Relaxed structures: ScInAl2N4

The Al and Sc atoms of ScInAl2N4 were arranged in different patterns on the sites that they share. All patterns used one cell of 16 atoms with 6 of these sites, and the atoms and the lattice relaxed.

ScInAl2N4 (I-42m), relaxed in PBE (GPAW):
{"group": "I-42m", "cell": {"a": 4.632, "c": 9.555}, "sites": [["Al", "4d", 0, 0.5, 0.25], ["In", "2a", 0, 0, 0], ["N", "8i", 0.2425, 0.2425, 0.3584], ["Sc", "2b", 0, 0, 0.5]]}

ScInAl2N4 (I-42m), relaxed in PBEsol (VASP):
{"group": "I-42m", "cell": {"a": 4.591, "c": 9.49}, "sites": [["Al", "4d", 0, 0.5, 0.25], ["In", "2b", 0, 0, 0.5], ["N", "8i", 0.2429, 0.2429, 0.8582], ["Sc", "2a", 0, 0, 0]]}

ScInAl2N4 (Ama2), relaxed in PBEsol (VASP):
{"group": "Ama2", "cell": {"a": 6.583, "b": 6.65, "c": 9.145}, "sites": [["Al", "4a", 0, 0, 0.5166], ["Al", "4b", 0.25, 0.2543, 0.7677], ["In", "4b", 0.25, 0.2495, 0.2672], ["N", "4b", 0.25, 0.0244, 0.6347], ["N", "4b", 0.25, 0.4777, 0.6441], ["N", "8c", 0.0238, 0.266, 0.8963], ["Sc", "4a", 0, 0, 0.0148]]}

ScInAl2N4 (Aem2), relaxed in PBEsol (VASP):
{"group": "Aem2", "cell": {"a": 6.668, "b": 6.573, "c": 9.101}, "sites": [["Al", "4a", 0, 0, 0.0193], ["Al", "4c", 0.2382, 0.25, 0.7671], ["In", "4c", 0.2408, 0.25, 0.2677], ["N", "4c", 0.0223, 0.25, 0.9065], ["N", "4c", 0.4748, 0.25, 0.8827], ["N", "8d", 0.2321, 0.0237, 0.6382], ["Sc", "4b", 0.5, 0, 0.0181]]}
